Computed properties of MgCd2ZnHg2O6 (Cm)

MgCd2ZnHg2O6 was built from MgCd2Zn3O6 (Cm; itself made from ZnO by substitution) by replacing 66.7% of the Zn by Hg in an ordered pattern.

The geometry is from PBEsol (Quantum ESPRESSO, 45 Ry cutoff) under symmetry constraints. Values from the machine-learned potential SevenNet-l3i5 follow a separate relaxation.

Computing times, on virtual CPUs of a shared server
Method | k-points | One run
PBEsol (Quantum ESPRESSO) | 8×8×4 | 4.6 min on 8 CPUs
r2SCAN (VASP) | 8×8×4 | not given
SevenNet-l3i5 | n/a | under 1 s on 1 CPU
One run is the wall time to compute the 12-atom cell from scratch, at fixed geometry with those k-points, plus any analysis of its bands, orbitals and charges, which differs between methods.

The crystal is monoclinic (Cm). Its primitive cell in extended XYZ format, in Å:
12
Lattice="0 -3.4449 0 -1.6853 1.7225 -6.3185 8.2692 0 -0.0326" pbc="T T T"
O 6.277 0 -5.129
O 7.399 -1.722 -2.114
O 2.083 0 -0.8
O 1.526 0 -4.752
O 4.29 -1.722 -2.873
O 5.259 0 -0.32
Mg 5.547 -1.722 -1.357
Hg -0.446 0 -3.49
Hg 2.809 0 -2.916
Zn 1.805 -1.722 -5.771
Cd 0.771 -1.722 -0.641
Cd 4.969 -1.722 -4.927

Mg has 4 O at 1.97 to 2.03 Å; Zn has 4 O at 1.95 to 2.02 Å; Cd has 4 O at 2.15 to 2.21 Å.

Formation energy (eV/atom): PBEsol gives −1.070, SevenNet-l3i5 gives −1.041
Volume per atom (Å³): PBEsol gives 15.02, SevenNet-l3i5 gives 15.86
Bulk modulus (GPa): SevenNet-l3i5 gives 95

It has no band gap in PBEsol.

At 0 K, SevenNet-l3i5 finds no imaginary vibration in a supercell of 48 atoms. Its PBEsol energy of mixing from MgCd2Zn3O6 and MgCd2Hg3O6 in the Cm structure is +7 meV/atom.